Relaxed structures: Sc2InGaO6

One point defect at a time was put into Sc2InGaO6: O vacancy (next to 3 Ga and 1 Sc); Cu interstitial. The perfect cell has 30 atoms. Its lattice was held, and the atoms relaxed.

A neutral Cu interstitial in Sc2InGaO6 (P-3m1), 30-atom cell, spin-polarized, relaxed in PBEsol (VASP):
31
Lattice="0 5.8331 0 -5.0516 -2.9165 0 0 0 12.404" pbc="T T T"
Ga -4.728 -2.543 0.235
Cu -2.036 -0.534 0.565
O -1.283 1.231 1.14
O -0.082 4.431 1.087
O -3.12 3.622 1.153
O -3.32 0.115 3.07
Sc -3.288 -1.838 3.216
Sc -4.995 1.109 3.165
Sc -1.622 1.098 3.219
O -4.988 -2.777 3.326
O -1.596 3.031 3.278
O -3.31 -1.89 5.275
O -5.012 1.01 5.253
O -1.677 1.037 5.285
In -5.043 -2.884 6.25
In -3.336 0.033 6.282
In -1.651 2.972 6.327
O -4.991 -0.953 7.294
O -1.669 -0.93 7.341
O -3.397 1.964 7.279
O -1.717 2.839 9.189
Sc -3.419 1.934 9.307
Sc -0.022 1.928 9.343
O -0.054 0 9.397
O -3.383 0.001 9.544
Sc -1.709 4.804 9.482
O -1.558 4.217 11.377
O -0.083 1.919 11.501
O -3.517 2.111 11.458
Ga -4.042 0.449 12.319
Ga -1.86 2.63 12.33
